Relaxed structures: Cd2HgSSe2

In Cd2HgSSe2, every Cd atom was replaced by Mg or Zn. Each began in the structure of Cd2HgSSe2, and the atoms and the lattice relaxed within its symmetry.

Cd2HgSSe2 (I-4m2), relaxed in PBEsol+D3 (SIESTA):
{"group": "I-4m2", "cell": {"a": 4.226, "c": 17.857}, "sites": [["Cd", "4e", 0, 0, 0.3266], ["Hg", "2a", 0, 0, 0], ["S", "2c", 0, 0.5, 0.25], ["Se", "4f", 0, 0.5, 0.5876]]}

Mg2HgSSe2 (I-4m2), relaxed in PBEsol+D3 (SIESTA):
{"group": "I-4m2", "cell": {"a": 4.223, "c": 17.02}, "sites": [["Hg", "2a", 0, 0, 0], ["Mg", "4e", 0, 0, 0.3246], ["S", "2c", 0, 0.5, 0.25], ["Se", "4f", 0, 0.5, 0.5923]]}

Zn2HgSSe2 (I-4m2), relaxed in PBEsol+D3 (SIESTA):
{"group": "I-4m2", "cell": {"a": 4.0, "c": 17.239}, "sites": [["Hg", "2a", 0, 0, 0], ["S", "2c", 0, 0.5, 0.25], ["Se", "4f", 0, 0.5, 0.598], ["Zn", "4e", 0, 0, 0.3215]]}

Mg2HgSSe2 (I-4m2), held on the lattice of Cd2HgSSe2, relaxed in PBEsol (VASP):
{"group": "I-4m2", "cell": {"a": 4.264, "c": 18.015}, "sites": [["Hg", "2a", 0, 0, 0], ["Mg", "4e", 0, 0, 0.3255], ["S", "2c", 0, 0.5, 0.25], ["Se", "4f", 0, 0.5, 0.5911]]}

Mg2HgSSe2 (I-4m2), held on the lattice of Cd2HgSSe2, relaxed in PBEsol+D3 (SIESTA):
{"group": "I-4m2", "cell": {"a": 4.225, "c": 17.864}, "sites": [["Hg", "2a", 0, 0, 0], ["Mg", "4e", 0, 0, 0.3256], ["S", "2c", 0, 0.5, 0.25], ["Se", "4f", 0, 0.5, 0.591]]}
